Relaxed structures: PtNi3Al4

Films of PtNi3Al4 with (110) faces were cut to different thicknesses. Each has the bulk's composition, and bare surfaces. The in-plane lattice was held at the bulk's, and all atoms relaxed.

The (110) surface of PtNi3Al4 (P4/mmm), 4.1 Å film, relaxed in PBEsol (VASP):
16
Lattice="11.8101 0 0 0 4.0969 0 0 0 15.0487" pbc="T T F"
Al 1.526 2.048 6.422
Al 10.284 2.048 6.422
Pt 0 0 6.46
Al 4.432 2.048 6.509
Al 7.379 2.048 6.509
Ni 2.939 0 6.617
Ni 5.905 0 6.608
Ni 8.871 0 6.617
Ni 2.939 2.048 8.432
Ni 5.905 2.048 8.44
Ni 8.871 2.048 8.432
Al 4.432 0 8.54
Al 7.379 0 8.54
Al 1.526 0 8.627
Al 10.284 0 8.627
Pt 0 2.048 8.589

The (110) surface of PtNi3Al4 (P4/mmm), 6.1 Å film, relaxed in PBEsol (VASP):
24
Lattice="11.8101 0 0 0 4.0969 0 0 0 17.0975" pbc="T T F"
Al 1.582 2.048 6.349
Al 10.228 2.048 6.349
Pt 0 0 6.513
Al 4.447 2.048 6.492
Al 7.363 2.048 6.492
Ni 2.989 0 6.636
Ni 8.821 0 6.636
Ni 5.905 0 6.674
Al 1.565 0 8.549
Al 4.43 0 8.549
Al 7.38 0 8.549
Al 10.245 0 8.549
Pt 0 2.048 8.549
Ni 2.95 2.048 8.549
Ni 5.905 2.048 8.549
Ni 8.86 2.048 8.549
Ni 5.905 0 10.424
Ni 2.989 0 10.461
Ni 8.821 0 10.461
Pt 0 0 10.585
Al 4.447 2.048 10.606
Al 7.363 2.048 10.606
Al 1.582 2.048 10.748
Al 10.228 2.048 10.748

The (110) surface of PtNi3Al4 (P4/mmm), 8.2 Å film, relaxed in PBEsol (VASP):
32
Lattice="11.8101 0 0 0 4.0969 0 0 0 19.1462" pbc="T T F"
Al 1.576 2.048 6.356
Al 10.234 2.048 6.356
Pt 0 0 6.533
Al 4.468 2.048 6.487
Al 7.342 2.048 6.487
Ni 3.041 0 6.619
Ni 8.769 0 6.619
Ni 5.905 0 6.656
Al 1.61 0 8.502
Al 10.2 0 8.502
Al 4.46 0 8.554
Al 7.35 0 8.554
Pt 0 2.048 8.589
Ni 3.007 2.048 8.578
Ni 5.905 2.048 8.597
Ni 8.803 2.048 8.578
Ni 5.905 0 10.55
Pt 0 0 10.557
Ni 3.007 0 10.568
Ni 8.803 0 10.568
Al 1.61 2.048 10.644
Al 4.46 2.048 10.592
Al 7.35 2.048 10.592
Al 10.2 2.048 10.644
Ni 3.041 2.048 12.527
Ni 5.905 2.048 12.49
Ni 8.769 2.048 12.527
Pt 0 2.048 12.613
Al 4.468 0 12.659
Al 7.342 0 12.659
Al 1.576 0 12.79
Al 10.234 0 12.79

The (110) surface of PtNi3Al4 (P4/mmm), 10.2 Å film, relaxed in PBEsol (VASP):
40
Lattice="11.8101 0 0 0 4.0969 0 0 0 21.1949" pbc="T T F"
Al 1.584 2.048 6.369
Al 10.226 2.048 6.369
Al 4.471 2.048 6.474
Al 7.339 2.048 6.474
Pt 0 0 6.564
Ni 3.049 0 6.609
Ni 5.905 0 6.645
Ni 8.761 0 6.609
Al 1.631 0 8.509
Al 10.179 0 8.509
Al 4.47 0 8.555
Al 7.34 0 8.555
Pt 0 2.048 8.621
Ni 3.039 2.048 8.565
Ni 5.905 2.048 8.591
Ni 8.771 2.048 8.565
Pt 0 0 10.597
Ni 3.048 0 10.597
Ni 5.905 0 10.597
Ni 8.762 0 10.597
Al 1.673 2.048 10.597
Al 4.477 2.048 10.597
Al 7.333 2.048 10.597
Al 10.137 2.048 10.597
Al 4.47 0 12.64
Al 7.34 0 12.64
Pt 0 2.048 12.574
Ni 3.039 2.048 12.63
Ni 5.905 2.048 12.604
Ni 8.771 2.048 12.63
Al 1.631 0 12.686
Al 10.179 0 12.686
Pt 0 0 14.631
Ni 3.049 0 14.586
Ni 5.905 0 14.55
Ni 8.761 0 14.586
Al 4.471 2.048 14.721
Al 7.339 2.048 14.721
Al 1.584 2.048 14.825
Al 10.226 2.048 14.825
